Relaxed structures: Mn2PtGe

In Mn2PtGe, every Pt atom was replaced by Rh, Pd, Ir or Au. Each began in the structure of Mn2PtGe, and the atoms and the lattice relaxed within its symmetry.

Mn2PtGe (P4/mmm), spin-polarized, relaxed in AM05 (VASP):
{"group": "P4/mmm", "cell": {"a": 3.731, "c": 3.779}, "sites": [["Ge", "1c", 0.5, 0.5, 0], ["Mn", "2e", 0, 0.5, 0.5], ["Pt", "1a", 0, 0, 0]]}

Mn2PtGe (P4/mmm), spin-polarized, relaxed in r2SCAN+rVV10 (our DFT code):
{"group": "P4/mmm", "cell": {"a": 3.907, "c": 3.848}, "sites": [["Ge", "1c", 0.5, 0.5, 0], ["Mn", "2e", 0, 0.5, 0.5], ["Pt", "1a", 0, 0, 0]]}

Mn2PtGe (P4/mmm), spin-polarized, relaxed in MS-B86bl (VASP):
{"group": "P4/mmm", "cell": {"a": 3.758, "c": 3.828}, "sites": [["Ge", "1c", 0.5, 0.5, 0], ["Mn", "2e", 0, 0.5, 0.5], ["Pt", "1a", 0, 0, 0]]}

Mn2PtGe (P4/mmm), spin-polarized, relaxed in HSE03 (our DFT code):
{"group": "P4/mmm", "cell": {"a": 4.038, "c": 3.845}, "sites": [["Ge", "1c", 0.5, 0.5, 0], ["Mn", "2e", 0, 0.5, 0.5], ["Pt", "1a", 0, 0, 0]]}

Mn2RhGe (P4/mmm), spin-polarized, relaxed in PBEsol (our DFT code):
{"group": "P4/mmm", "cell": {"a": 3.669, "c": 3.783}, "sites": [["Ge", "1c", 0.5, 0.5, 0], ["Mn", "2e", 0, 0.5, 0.5], ["Rh", "1a", 0, 0, 0]]}

Mn2RhGe (P4/mmm), spin-polarized, relaxed in r2SCAN+rVV10 (our DFT code):
{"group": "P4/mmm", "cell": {"a": 3.817, "c": 3.835}, "sites": [["Ge", "1c", 0.5, 0.5, 0], ["Mn", "2e", 0, 0.5, 0.5], ["Rh", "1a", 0, 0, 0]]}

Mn2RhGe (P4/mmm), spin-polarized, relaxed in MS-B86bl (VASP):
{"group": "P4/mmm", "cell": {"a": 3.807, "c": 3.814}, "sites": [["Ge", "1c", 0.5, 0.5, 0], ["Mn", "2e", 0, 0.5, 0.5], ["Rh", "1a", 0, 0, 0]]}

Mn2RhGe (P4/mmm), spin-polarized, relaxed in HSE06 (our DFT code):
{"group": "P4/mmm", "cell": {"a": 3.919, "c": 3.85}, "sites": [["Ge", "1c", 0.5, 0.5, 0], ["Mn", "2e", 0, 0.5, 0.5], ["Rh", "1a", 0, 0, 0]]}

Mn2RhGe (P4/mmm), spin-polarized, relaxed in HSE03 (our DFT code):
{"group": "P4/mmm", "cell": {"a": 3.929, "c": 3.842}, "sites": [["Ge", "1c", 0.5, 0.5, 0], ["Mn", "2e", 0, 0.5, 0.5], ["Rh", "1a", 0, 0, 0]]}

Mn2PdGe (P4/mmm), spin-polarized, relaxed in PBEsol (our DFT code):
{"group": "P4/mmm", "cell": {"a": 3.734, "c": 3.776}, "sites": [["Ge", "1c", 0.5, 0.5, 0], ["Mn", "2e", 0, 0.5, 0.5], ["Pd", "1a", 0, 0, 0]]}

Mn2PdGe (P4/mmm), spin-polarized, relaxed in r2SCAN+rVV10 (our DFT code):
{"group": "P4/mmm", "cell": {"a": 3.974, "c": 3.76}, "sites": [["Ge", "1c", 0.5, 0.5, 0], ["Mn", "2e", 0, 0.5, 0.5], ["Pd", "1a", 0, 0, 0]]}

Mn2PdGe (P4/mmm), spin-polarized, relaxed in MS-B86bl (VASP):
{"group": "P4/mmm", "cell": {"a": 3.934, "c": 3.811}, "sites": [["Ge", "1c", 0.5, 0.5, 0], ["Mn", "2e", 0, 0.5, 0.5], ["Pd", "1a", 0, 0, 0]]}

Mn2PdGe (P4/mmm), spin-polarized, relaxed in HSE06 (our DFT code):
{"group": "P4/mmm", "cell": {"a": 4.075, "c": 3.784}, "sites": [["Ge", "1c", 0.5, 0.5, 0], ["Mn", "2e", 0, 0.5, 0.5], ["Pd", "1a", 0, 0, 0]]}

Mn2PdGe (P4/mmm), spin-polarized, relaxed in HSE03 (our DFT code):
{"group": "P4/mmm", "cell": {"a": 4.08, "c": 3.782}, "sites": [["Ge", "1c", 0.5, 0.5, 0], ["Mn", "2e", 0, 0.5, 0.5], ["Pd", "1a", 0, 0, 0]]}

Mn2IrGe (P4/mmm), spin-polarized, relaxed in PBEsol (our DFT code):
{"group": "P4/mmm", "cell": {"a": 3.682, "c": 3.794}, "sites": [["Ge", "1c", 0.5, 0.5, 0], ["Ir", "1a", 0, 0, 0], ["Mn", "2e", 0, 0.5, 0.5]]}

Mn2IrGe (P4/mmm), spin-polarized, relaxed in r2SCAN+rVV10 (our DFT code):
{"group": "P4/mmm", "cell": {"a": 3.807, "c": 3.836}, "sites": [["Ge", "1c", 0.5, 0.5, 0], ["Ir", "1a", 0, 0, 0], ["Mn", "2e", 0, 0.5, 0.5]]}

Mn2IrGe (P4/mmm), spin-polarized, relaxed in MS-B86bl (VASP):
{"group": "P4/mmm", "cell": {"a": 3.795, "c": 3.801}, "sites": [["Ge", "1c", 0.5, 0.5, 0], ["Ir", "1a", 0, 0, 0], ["Mn", "2e", 0, 0.5, 0.5]]}

Mn2IrGe (P4/mmm), spin-polarized, relaxed in HSE06 (our DFT code):
{"group": "P4/mmm", "cell": {"a": 3.838, "c": 3.948}, "sites": [["Ge", "1c", 0.5, 0.5, 0], ["Ir", "1a", 0, 0, 0], ["Mn", "2e", 0, 0.5, 0.5]]}

Mn2IrGe (P4/mmm), spin-polarized, relaxed in HSE03 (our DFT code):
{"group": "P4/mmm", "cell": {"a": 3.85, "c": 3.939}, "sites": [["Ge", "1c", 0.5, 0.5, 0], ["Ir", "1a", 0, 0, 0], ["Mn", "2e", 0, 0.5, 0.5]]}

Mn2AuGe (P4/mmm), spin-polarized, relaxed in r2SCAN (our DFT code):
{"group": "P4/mmm", "cell": {"a": 4.106, "c": 3.817}, "sites": [["Au", "1a", 0, 0, 0], ["Ge", "1c", 0.5, 0.5, 0], ["Mn", "2e", 0, 0.5, 0.5]]}

Mn2AuGe (P4/mmm), spin-polarized, relaxed in PBEsol (our DFT code):
{"group": "P4/mmm", "cell": {"a": 3.844, "c": 3.749}, "sites": [["Au", "1a", 0, 0, 0], ["Ge", "1c", 0.5, 0.5, 0], ["Mn", "2e", 0, 0.5, 0.5]]}

Mn2AuGe (P4/mmm), spin-polarized, relaxed in AM05 (VASP):
{"group": "P4/mmm", "cell": {"a": 3.843, "c": 3.735}, "sites": [["Au", "1a", 0, 0, 0], ["Ge", "1c", 0.5, 0.5, 0], ["Mn", "2e", 0, 0.5, 0.5]]}

Mn2AuGe (P4/mmm), spin-polarized, relaxed in r2SCAN+rVV10 (our DFT code):
{"group": "P4/mmm", "cell": {"a": 4.081, "c": 3.806}, "sites": [["Au", "1a", 0, 0, 0], ["Ge", "1c", 0.5, 0.5, 0], ["Mn", "2e", 0, 0.5, 0.5]]}

Mn2AuGe (P4/mmm), spin-polarized, relaxed in MS-B86bl (VASP):
{"group": "P4/mmm", "cell": {"a": 4.076, "c": 3.835}, "sites": [["Au", "1a", 0, 0, 0], ["Ge", "1c", 0.5, 0.5, 0], ["Mn", "2e", 0, 0.5, 0.5]]}

Mn2AuGe (P4/mmm), spin-polarized, relaxed in HSE06 (our DFT code):
{"group": "P4/mmm", "cell": {"a": 4.266, "c": 3.725}, "sites": [["Au", "1a", 0, 0, 0], ["Ge", "1c", 0.5, 0.5, 0], ["Mn", "2e", 0, 0.5, 0.5]]}

Mn2AuGe (P4/mmm), spin-polarized, relaxed in HSE03 (our DFT code):
{"group": "P4/mmm", "cell": {"a": 4.27, "c": 3.725}, "sites": [["Au", "1a", 0, 0, 0], ["Ge", "1c", 0.5, 0.5, 0], ["Mn", "2e", 0, 0.5, 0.5]]}
